Relaxed structures: HfPtSe2Te2

One point defect at a time was put into HfPtSe2Te2: Se-on-Te antisite; Hf vacancy; Se-on-Hf antisite. The perfect cell has 24 atoms. Its lattice was held, and the atoms relaxed.

A neutral Se-on-Te antisite in HfPtSe2Te2 (P-3m1), 24-atom cell, relaxed in r2SCAN+rVV10:
{"group": "P3m1", "cell": {"a": 7.633, "c": 12.105}, "sites": [["Hf", "1c", "2/3", "1/3", 0.0021], ["Hf", "3d", 0.1642, 0.3284, 0.0034], ["Pt", "1c", "2/3", "1/3", 0.4979], ["Pt", "3d", 0.1666, 0.3332, 0.5001], ["Se", "1a", 0, 0, 0.1281], ["Se", "1a", 0, 0, 0.6037], ["Se", "1b", "1/3", "2/3", 0.3968], ["Se", "3d", 0.3309, 0.1654, 0.3955], ["Se", "3d", 0.5008, 0.0016, 0.6028], ["Te", "1b", "1/3", "2/3", 0.8541], ["Te", "3d", 0.0006, 0.5003, 0.1523], ["Te", "3d", 0.3345, 0.1673, 0.8518]]}

A neutral Se-on-Te antisite in HfPtSe2Te2 (P-3m1), 24-atom cell, relaxed in rVV10:
{"group": "P3m1", "cell": {"a": 7.777, "c": 11.995}, "sites": [["Hf", "1a", 0, 0, 0.0019], ["Hf", "3d", 0.0056, 0.5028, 0.0033], ["Pt", "1a", 0, 0, 0.498], ["Pt", "3d", 0.0001, 0.5001, 0.5001], ["Se", "1b", "1/3", "2/3", 0.1311], ["Se", "1b", "1/3", "2/3", 0.6072], ["Se", "1c", "2/3", "1/3", 0.3935], ["Se", "3d", 0.1679, 0.3358, 0.392], ["Se", "3d", 0.3319, 0.1659, 0.6064], ["Te", "1c", "2/3", "1/3", 0.8515], ["Te", "3d", 0.166, 0.332, 0.8486], ["Te", "3d", 0.3339, 0.167, 0.1551]]}

A neutral Hf vacancy in HfPtSe2Te2 (P-3m1), 24-atom cell, relaxed in r2SCAN+rVV10:
{"group": "P-3m1", "cell": {"a": 7.633, "c": 12.105}, "sites": [["Hf", "3e", 0, 0.5, 0], ["Pt", "1b", 0, 0, 0.5], ["Pt", "3f", 0, 0.5, 0.5], ["Se", "2d", "1/3", "2/3", 0.6062], ["Se", "6i", 0.1669, 0.3339, 0.3966], ["Te", "2d", "1/3", "2/3", 0.1508], ["Te", "6i", 0.1645, 0.329, 0.8537]]}

A neutral Hf vacancy in HfPtSe2Te2 (P-3m1), 24-atom cell, relaxed in rVV10:
{"group": "P-3m1", "cell": {"a": 7.777, "c": 11.995}, "sites": [["Hf", "3e", 0, 0.5, 0], ["Pt", "1b", 0, 0, 0.5], ["Pt", "3f", 0, 0.5, 0.5], ["Se", "2d", "1/3", "2/3", 0.6117], ["Se", "6i", 0.1671, 0.3342, 0.3934], ["Te", "2d", "1/3", "2/3", 0.1535], ["Te", "6i", 0.1641, 0.3282, 0.8518]]}

A neutral Se-on-Hf antisite in HfPtSe2Te2 (P-3m1), 24-atom cell, relaxed in r2SCAN+rVV10:
{"group": "P-3m1", "cell": {"a": 7.633, "c": 12.105}, "sites": [["Hf", "3e", 0, 0.5, 0], ["Pt", "1b", 0, 0, 0.5], ["Pt", "3f", 0, 0.5, 0.5], ["Se", "1a", 0, 0, 0], ["Se", "2d", "1/3", "2/3", 0.6049], ["Se", "6i", 0.1669, 0.3339, 0.3967], ["Te", "2d", "1/3", "2/3", 0.1493], ["Te", "6i", 0.1664, 0.3328, 0.851]]}

A neutral Se-on-Hf antisite in HfPtSe2Te2 (P-3m1), 24-atom cell, relaxed in rVV10:
{"group": "P-3m1", "cell": {"a": 7.777, "c": 11.995}, "sites": [["Hf", "3e", 0, 0.5, 0], ["Pt", "1b", 0, 0, 0.5], ["Pt", "3f", 0, 0.5, 0.5], ["Se", "1a", 0, 0, 0], ["Se", "2d", "1/3", "2/3", 0.6089], ["Se", "6i", 0.167, 0.334, 0.3935], ["Te", "2d", "1/3", "2/3", 0.1524], ["Te", "6i", 0.1679, 0.3358, 0.8472]]}
